Relaxed structures: Li2TiO3

One point defect at a time was put into Li2TiO3: Ti-on-Li antisite; Ti vacancy. The perfect cell has 30 atoms. Its lattice was held, and the atoms relaxed.

A neutral Ti-on-Li antisite in Li2TiO3 (Immm), 30-atom cell, relaxed in PBEsol (Quantum ESPRESSO):
30
Lattice="-4.4439 -4.3606 -1.9719 4.4439 -4.3606 -1.9719 0 -5.8142 3.9437" pbc="T T T"
O -0.026 -8.723 -1.979
Li 1.529 -7.348 -1.982
O 2.975 -5.85 -1.977
O -3.061 -5.818 -1.959
O 0.072 -5.758 -1.98
Li -1.579 -4.361 -1.972
Ti 1.637 -4.361 -1.972
Ti 4.418 -4.361 -1.972
Li -1.541 -7.171 -1.918
Ti -0.029 -8.724 -0.06
Li 2.919 -8.652 -0.068
Ti -0.016 -11.73 -0.027
O 1.394 -10.181 0.025
O -1.324 -10.146 0.006
Li -2.892 -8.735 0.011
O -1.325 -7.268 0
O 1.319 -7.268 0
O 4.422 -7.268 0
Li -2.892 -5.801 -0.011
O -1.324 -4.39 -0.006
O 1.394 -4.354 -0.025
Ti -0.016 -2.805 0.027
Li 2.919 -5.884 0.068
Ti -0.029 -5.812 0.06
Li -1.541 -7.365 1.918
O 0.072 -8.777 1.98
O -3.061 -8.717 1.959
O 2.975 -8.685 1.977
Li 1.529 -7.188 1.982
O -0.026 -5.813 1.979

A neutral Ti vacancy in Li2TiO3 (Immm), 30-atom cell, spin-polarized, relaxed in PBEsol (Quantum ESPRESSO):
{"group": "C2/m", "cell": {"a": 9.571, "b": 8.888, "c": 7.025, "beta": 121.52}, "sites": [["Li", "4g", 0, 0.2967, 0], ["Li", "8j", 0.1013, 0.1711, 0.3979], ["Li", "8j", 0.2131, 0.3306, 0.8028], ["O", "2c", 0, 0, 0.5], ["O", "4h", 0, 0.3512, 0.5], ["O", "4i", 0.1087, 0.5, 0.9012], ["O", "4i", 0.22, 0, 0.3247], ["O", "8j", 0.1075, 0.1615, 0.886], ["O", "8j", 0.1946, 0.3483, 0.2958], ["Ti", "4i", 0.0983, 0.5, 0.3829], ["Ti", "4i", 0.1869, 0, 0.8099]]}
